Crystal record: DyVB4 (Pbam)

The starting structure is Materials Project mp-1191899.

Method
VASP relaxed the atoms and the lattice in PBE, with PBE PAW potentials (B, V_pv, Dy_3), a 520 eV cutoff, Gaussian smearing of 0.1 eV and 5×2×8 k-points along the computed cell's own vectors. The spins are collinear and spin–orbit coupling is left out, so no moment has an orbital part. An atom's moment is the part within a sphere round it, so the atoms' moments needn't add up to the cell's.

Computing times, on virtual CPUs of a shared Intel Xeon server
Method | k-points | Work | Runs | Total CPU time
PBE (VASP) | 5×2×8 | 1 cell of 24 atoms, relaxed | 4 | 97 min
A total includes any relaxation, mostly from another method's geometry, and further runs for band edges, spin states, other properties or references, whose cells and meshes can differ.

The 4f electrons of Dy are frozen in the core, as in Dy³⁺, so no computed moment includes theirs. By Hund's rules the free ion has 10 μB, from spin and orbit together, and a crystal's field can lower that. The PBE formation energy is against the pure elements, each relaxed by the same method, and has no fitted corrections. In a test on known compounds, such values lay typically 0.05 eV per atom from measured enthalpies, and over 0.18 in one case of ten. It doesn't show whether the crystal is stable against other compounds.

Results
Net spin moment of the 24-atom cell, without the 4f electrons of Dy: PBE gives 0.00 μB
Formation energy: PBE gives −0.713 eV/atom
Volume: PBE gives 10.02 Å³ per atom

In PBE the state given has no atom with a moment of 0.1 μB or more, and no gap or one of under 0.1 eV. Its spins started with sizes of 2.5 μB on V. The crystal was first relaxed from a start with parallel spins, and two other patterns of signs were then tried at that geometry. Both ended with much the same moments as the first. An order that wasn't tried may lie lower. The relaxation kept the symmetry of the atoms and their starting spins. Any distortions of under 0.02 Å were then averaged out.

Structure
The crystal is orthorhombic (Pbam). Its 24-atom cell in fractional coordinates:
a, b, c = 6.004, 11.626, 3.445 Å; α, β, γ = 90°, 90°, 90°
B 0.7857 0.1857 0.5
B 0.2143 0.8143 0.5
B 0.2857 0.3143 0.5
B 0.7143 0.6857 0.5
B 0.8642 0.0326 0.5
B 0.1358 0.9674 0.5
B 0.3642 0.4674 0.5
B 0.6358 0.5326 0.5
B 0.8854 0.4526 0.5
B 0.1146 0.5474 0.5
B 0.3854 0.0474 0.5
B 0.6146 0.9526 0.5
B 0.9767 0.3079 0.5
B 0.0233 0.6921 0.5
B 0.4767 0.1921 0.5
B 0.5233 0.8079 0.5
V 0.6272 0.083 0
V 0.3728 0.917 0
V 0.1272 0.417 0
V 0.8728 0.583 0
Dy 0.624 0.3485 0
Dy 0.376 0.6515 0
Dy 0.124 0.1515 0
Dy 0.876 0.8485 0

Spin moments in μB, without the 4f electrons of Dy, in the same order of atoms:
PBE: 0.00 0.00 0.00 0.00 0.00 0.00 0.00 0.00 0.00 0.00 0.00 0.00 0.00 0.00 0.00 0.00 0.00 0.00 0.00 0.00 0.00 0.00 0.00 0.00